Relaxed structures: C3H3BrN2O3

Hydrostatic pressure was applied to C3H3BrN2O3. The atoms and the lattice relaxed at each pressure.

C3H3BrN2O3 (P21/m), at 2 GPa, relaxed in HSE06+D3 (VASP):
{"group": "P2_1/m", "cell": {"a": 6.465, "b": 6.004, "c": 6.914, "beta": 106.1}, "sites": [["Br", "2e", 0.3423, 0.75, 0.4815], ["C", "2e", 0.0493, 0.25, 0.2184], ["C", "2e", 0.2657, 0.75, 0.0396], ["C", "2e", 0.4034, 0.75, 0.239], ["H", "2e", 0.2201, 0.25, 0.2325], ["H", "4f", 0.0044, 0.1009, 0.2867], ["N", "2e", 0.3761, 0.75, 0.9081], ["N", "2e", 0.398, 0.25, 0.7777], ["O", "2e", 0.0556, 0.75, 0.9944], ["O", "2e", 0.2189, 0.25, 0.6584], ["O", "2e", 0.4106, 0.25, 0.9835]]}

C3H3BrN2O3 (P21/m), at 2 GPa, relaxed in rVV10 (our DFT code):
{"group": "P2_1/m", "cell": {"a": 6.468, "b": 5.895, "c": 6.895, "beta": 106.22}, "sites": [["Br", "2e", 0.3387, 0.75, 0.4903], ["C", "2e", 0.0596, 0.25, 0.2172], ["C", "2e", 0.2598, 0.75, 0.0419], ["C", "2e", 0.4014, 0.75, 0.2421], ["H", "2e", 0.2314, 0.25, 0.2309], ["H", "4f", 0.0132, 0.0971, 0.2851], ["N", "2e", 0.3648, 0.75, 0.9034], ["N", "2e", 0.3969, 0.25, 0.7707], ["O", "2e", 0.0468, 0.75, 0.0004], ["O", "2e", 0.2157, 0.25, 0.6535], ["O", "2e", 0.4171, 0.25, 0.9962]]}

C3H3BrN2O3 (P21/m), at 2 GPa, relaxed in r2SCAN+D3(BJ) (our DFT code):
{"group": "P2_1/m", "cell": {"a": 6.426, "b": 5.88, "c": 6.889, "beta": 106.09}, "sites": [["Br", "2e", 0.3372, 0.75, 0.4877], ["C", "2e", 0.0574, 0.25, 0.2165], ["C", "2e", 0.2576, 0.75, 0.0429], ["C", "2e", 0.3974, 0.75, 0.2422], ["H", "2e", 0.2296, 0.25, 0.2327], ["H", "4f", 0.0098, 0.098, 0.2835], ["N", "2e", 0.3662, 0.75, 0.908], ["N", "2e", 0.4014, 0.25, 0.7731], ["O", "2e", 0.0457, 0.75, 0.9989], ["O", "2e", 0.2217, 0.25, 0.6558], ["O", "2e", 0.4177, 0.25, 0.9871]]}

C3H3BrN2O3 (P21/m), at 2 GPa, relaxed in r2SCAN+rVV10 (our DFT code):
{"group": "P2_1/m", "cell": {"a": 6.397, "b": 5.831, "c": 6.87, "beta": 106.01}, "sites": [["Br", "2e", 0.3369, 0.75, 0.4899], ["C", "2e", 0.0589, 0.25, 0.2164], ["C", "2e", 0.2561, 0.75, 0.0438], ["C", "2e", 0.3969, 0.75, 0.2433], ["H", "2e", 0.2323, 0.25, 0.2336], ["H", "4f", 0.0104, 0.0965, 0.2832], ["N", "2e", 0.3648, 0.75, 0.908], ["N", "2e", 0.4012, 0.25, 0.7728], ["O", "2e", 0.0434, 0.75, 0.9999], ["O", "2e", 0.2206, 0.25, 0.6556], ["O", "2e", 0.4181, 0.25, 0.9875]]}

C3H3BrN2O3 (P21/m), at 4 GPa, relaxed in HSE06+D3 (VASP):
{"group": "P2_1/m", "cell": {"a": 6.282, "b": 5.804, "c": 6.835, "beta": 105.78}, "sites": [["Br", "2e", 0.3393, 0.75, 0.4881], ["C", "2e", 0.0559, 0.25, 0.2205], ["C", "2e", 0.2613, 0.75, 0.042], ["C", "2e", 0.402, 0.75, 0.243], ["H", "2e", 0.2323, 0.25, 0.2393], ["H", "4f", 0.0069, 0.096, 0.2877], ["N", "2e", 0.3756, 0.75, 0.9092], ["N", "2e", 0.3939, 0.25, 0.7746], ["O", "2e", 0.0457, 0.75, 0.9951], ["O", "2e", 0.2101, 0.25, 0.6545], ["O", "2e", 0.4059, 0.25, 0.9818]]}

C3H3BrN2O3 (P21/m), at 4 GPa, relaxed in rVV10 (our DFT code):
{"group": "P2_1/m", "cell": {"a": 6.308, "b": 5.725, "c": 6.836, "beta": 105.89}, "sites": [["Br", "2e", 0.3344, 0.75, 0.4942], ["C", "2e", 0.066, 0.25, 0.2201], ["C", "2e", 0.2543, 0.75, 0.0431], ["C", "2e", 0.3983, 0.75, 0.2442], ["H", "2e", 0.2427, 0.25, 0.2386], ["H", "4f", 0.0154, 0.0927, 0.2864], ["N", "2e", 0.3628, 0.75, 0.9038], ["N", "2e", 0.3953, 0.25, 0.7698], ["O", "2e", 0.0364, 0.75, 0.9997], ["O", "2e", 0.2099, 0.25, 0.6522], ["O", "2e", 0.4146, 0.25, 0.9953]]}

C3H3BrN2O3 (P21/m), at 4 GPa, relaxed in r2SCAN+D3(BJ) (our DFT code):
{"group": "P2_1/m", "cell": {"a": 6.268, "b": 5.702, "c": 6.813, "beta": 105.76}, "sites": [["Br", "2e", 0.3342, 0.75, 0.4926], ["C", "2e", 0.0637, 0.25, 0.2196], ["C", "2e", 0.2526, 0.75, 0.0439], ["C", "2e", 0.3953, 0.75, 0.2444], ["H", "2e", 0.2406, 0.25, 0.2402], ["H", "4f", 0.0121, 0.0934, 0.2854], ["N", "2e", 0.364, 0.75, 0.9073], ["N", "2e", 0.399, 0.25, 0.7725], ["O", "2e", 0.0359, 0.75, 0.9985], ["O", "2e", 0.215, 0.25, 0.6551], ["O", "2e", 0.4153, 0.25, 0.988]]}

C3H3BrN2O3 (P21/m), at 4 GPa, relaxed in r2SCAN+rVV10 (our DFT code):
{"group": "P2_1/m", "cell": {"a": 6.249, "b": 5.665, "c": 6.797, "beta": 105.69}, "sites": [["Br", "2e", 0.3334, 0.75, 0.4941], ["C", "2e", 0.0659, 0.25, 0.2196], ["C", "2e", 0.2503, 0.75, 0.0443], ["C", "2e", 0.3938, 0.75, 0.2448], ["H", "2e", 0.2437, 0.25, 0.2409], ["H", "4f", 0.0136, 0.0922, 0.2854], ["N", "2e", 0.3616, 0.75, 0.9068], ["N", "2e", 0.4, 0.25, 0.7729], ["O", "2e", 0.033, 0.75, 0.9991], ["O", "2e", 0.2153, 0.25, 0.6556], ["O", "2e", 0.417, 0.25, 0.9889]]}

C3H3BrN2O3 (P21/m), at 6 GPa, relaxed in HSE06+D3 (VASP):
{"group": "P2_1/m", "cell": {"a": 6.167, "b": 5.658, "c": 6.767, "beta": 105.5}, "sites": [["Br", "2e", 0.3353, 0.75, 0.4926], ["C", "2e", 0.0629, 0.25, 0.2228], ["C", "2e", 0.2547, 0.75, 0.0428], ["C", "2e", 0.3977, 0.75, 0.2447], ["H", "2e", 0.2427, 0.25, 0.2451], ["H", "4f", 0.0104, 0.0922, 0.2892], ["N", "2e", 0.3707, 0.75, 0.9082], ["N", "2e", 0.3949, 0.25, 0.7745], ["O", "2e", 0.0356, 0.75, 0.995], ["O", "2e", 0.2079, 0.25, 0.6545], ["O", "2e", 0.4073, 0.25, 0.9833]]}

C3H3BrN2O3 (P21/m), at 6 GPa, relaxed in rVV10 (our DFT code):
{"group": "P2_1/m", "cell": {"a": 6.205, "b": 5.602, "c": 6.78, "beta": 105.62}, "sites": [["Br", "2e", 0.3304, 0.75, 0.4971], ["C", "2e", 0.0714, 0.25, 0.2231], ["C", "2e", 0.2485, 0.75, 0.0432], ["C", "2e", 0.3944, 0.75, 0.2449], ["H", "2e", 0.2513, 0.25, 0.2453], ["H", "4f", 0.0176, 0.0895, 0.2884], ["N", "2e", 0.3589, 0.75, 0.9026], ["N", "2e", 0.3962, 0.25, 0.7705], ["O", "2e", 0.0275, 0.75, 0.9986], ["O", "2e", 0.2079, 0.25, 0.653], ["O", "2e", 0.4157, 0.25, 0.9971]]}

C3H3BrN2O3 (P21/m), at 6 GPa, relaxed in r2SCAN+D3(BJ) (our DFT code):
{"group": "P2_1/m", "cell": {"a": 6.16, "b": 5.574, "c": 6.756, "beta": 105.46}, "sites": [["Br", "2e", 0.3305, 0.75, 0.4959], ["C", "2e", 0.0702, 0.25, 0.2218], ["C", "2e", 0.2464, 0.75, 0.0442], ["C", "2e", 0.3913, 0.75, 0.2454], ["H", "2e", 0.2502, 0.25, 0.2455], ["H", "4f", 0.0155, 0.0901, 0.2868], ["N", "2e", 0.3597, 0.75, 0.9062], ["N", "2e", 0.3998, 0.25, 0.7731], ["O", "2e", 0.0265, 0.75, 0.998], ["O", "2e", 0.2128, 0.25, 0.6557], ["O", "2e", 0.4166, 0.25, 0.9897]]}

C3H3BrN2O3 (P21/m), at 6 GPa, relaxed in r2SCAN+rVV10 (our DFT code):
{"group": "P2_1/m", "cell": {"a": 6.151, "b": 5.545, "c": 6.74, "beta": 105.47}, "sites": [["Br", "2e", 0.3312, 0.75, 0.4974], ["C", "2e", 0.0708, 0.25, 0.222], ["C", "2e", 0.2457, 0.75, 0.0446], ["C", "2e", 0.3915, 0.75, 0.2459], ["H", "2e", 0.2515, 0.25, 0.2464], ["H", "4f", 0.0156, 0.089, 0.287], ["N", "2e", 0.3587, 0.75, 0.9057], ["N", "2e", 0.3996, 0.25, 0.7732], ["O", "2e", 0.0254, 0.75, 0.9986], ["O", "2e", 0.2119, 0.25, 0.656], ["O", "2e", 0.4171, 0.25, 0.9906]]}
